Relaxed structures: BaCa3Se4

In BaCa3Se4, a fraction x of the Ba atoms was replaced by Sr. Every composition used one cell of 16 atoms with 2 of these sites, and the atoms and the lattice relaxed.

BaCa3Se4 (Imma), relaxed in SOGGA (VASP):
{"group": "Imma", "cell": {"a": 6.085, "b": 6.095, "c": 24.037}, "sites": [["Ba", "4e", 0, 0.25, 0.6867], ["Ca", "4e", 0, 0.25, 0.1851], ["Ca", "4e", 0, 0.25, 0.4368], ["Ca", "4e", 0, 0.25, 0.9419], ["Se", "4e", 0, 0.25, 0.0635], ["Se", "4e", 0, 0.25, 0.3105], ["Se", "4e", 0, 0.25, 0.556], ["Se", "4e", 0, 0.25, 0.8213]]}

BaSrCa6Se8 (Imm2), relaxed in PBEsol (VASP):
{"group": "Imm2", "cell": {"a": 6.044, "b": 6.047, "c": 23.959}, "sites": [["Ba", "2a", 0, 0, 0.5004], ["Ca", "2a", 0, 0, 0.0011], ["Ca", "2a", 0, 0, 0.2466], ["Ca", "2a", 0, 0, 0.7517], ["Ca", "2b", 0, 0.5, 0.1281], ["Ca", "2b", 0, 0.5, 0.3728], ["Ca", "2b", 0, 0.5, 0.6256], ["Se", "2a", 0, 0, 0.1239], ["Se", "2a", 0, 0, 0.3674], ["Se", "2a", 0, 0, 0.6319], ["Se", "2a", 0, 0, 0.8764], ["Se", "2b", 0, 0.5, 0.0046], ["Se", "2b", 0, 0.5, 0.2505], ["Se", "2b", 0, 0.5, 0.4989], ["Se", "2b", 0, 0.5, 0.7466], ["Sr", "2b", 0, 0.5, 0.8735]]}

BaSrCa6Se8 (Imm2), relaxed in r2SCAN (VASP):
{"group": "Imm2", "cell": {"a": 6.115, "b": 6.118, "c": 24.245}, "sites": [["Ba", "2a", 0, 0, 0.5004], ["Ca", "2a", 0, 0, 0.0012], ["Ca", "2a", 0, 0, 0.2467], ["Ca", "2a", 0, 0, 0.7515], ["Ca", "2b", 0, 0.5, 0.1281], ["Ca", "2b", 0, 0.5, 0.3728], ["Ca", "2b", 0, 0.5, 0.6258], ["Se", "2a", 0, 0, 0.124], ["Se", "2a", 0, 0, 0.3673], ["Se", "2a", 0, 0, 0.632], ["Se", "2a", 0, 0, 0.8764], ["Se", "2b", 0, 0.5, 0.0044], ["Se", "2b", 0, 0.5, 0.2505], ["Se", "2b", 0, 0.5, 0.499], ["Se", "2b", 0, 0.5, 0.7466], ["Sr", "2b", 0, 0.5, 0.8734]]}

BaSrCa6Se8 (Imm2), relaxed in SOGGA (VASP):
{"group": "Imm2", "cell": {"a": 6.026, "b": 6.028, "c": 23.891}, "sites": [["Ba", "2a", 0, 0, 0.5004], ["Ca", "2a", 0, 0, 0.0011], ["Ca", "2a", 0, 0, 0.2465], ["Ca", "2a", 0, 0, 0.7517], ["Ca", "2b", 0, 0.5, 0.1281], ["Ca", "2b", 0, 0.5, 0.3729], ["Ca", "2b", 0, 0.5, 0.6255], ["Se", "2a", 0, 0, 0.1239], ["Se", "2a", 0, 0, 0.3675], ["Se", "2a", 0, 0, 0.6318], ["Se", "2a", 0, 0, 0.8765], ["Se", "2b", 0, 0.5, 0.0046], ["Se", "2b", 0, 0.5, 0.2505], ["Se", "2b", 0, 0.5, 0.4989], ["Se", "2b", 0, 0.5, 0.7466], ["Sr", "2b", 0, 0.5, 0.8735]]}

SrCa3Se4 (Imma), relaxed in PBEsol (VASP):
{"group": "Imma", "cell": {"a": 5.973, "b": 5.974, "c": 23.813}, "sites": [["Ca", "4e", 0, 0.25, 0.0629], ["Ca", "4e", 0, 0.25, 0.3135], ["Ca", "4e", 0, 0.25, 0.5604], ["Se", "4e", 0, 0.25, 0.1882], ["Se", "4e", 0, 0.25, 0.4369], ["Se", "4e", 0, 0.25, 0.6837], ["Se", "4e", 0, 0.25, 0.941], ["Sr", "4e", 0, 0.25, 0.8132]]}

SrCa3Se4 (Imma), relaxed in r2SCAN (VASP):
{"group": "Imma", "cell": {"a": 6.042, "b": 6.043, "c": 24.088}, "sites": [["Ca", "4e", 0, 0.25, 0.1865], ["Ca", "4e", 0, 0.25, 0.4372], ["Ca", "4e", 0, 0.25, 0.9395], ["Se", "4e", 0, 0.25, 0.063], ["Se", "4e", 0, 0.25, 0.3118], ["Se", "4e", 0, 0.25, 0.559], ["Se", "4e", 0, 0.25, 0.8162], ["Sr", "4e", 0, 0.25, 0.6867]]}

SrCa3Se4 (Imma), relaxed in SOGGA (VASP):
{"group": "Imma", "cell": {"a": 5.956, "b": 5.957, "c": 23.745}, "sites": [["Ca", "4e", 0, 0.25, 0.1866], ["Ca", "4e", 0, 0.25, 0.4371], ["Ca", "4e", 0, 0.25, 0.9396], ["Se", "4e", 0, 0.25, 0.0631], ["Se", "4e", 0, 0.25, 0.3118], ["Se", "4e", 0, 0.25, 0.559], ["Se", "4e", 0, 0.25, 0.8163], ["Sr", "4e", 0, 0.25, 0.6868]]}
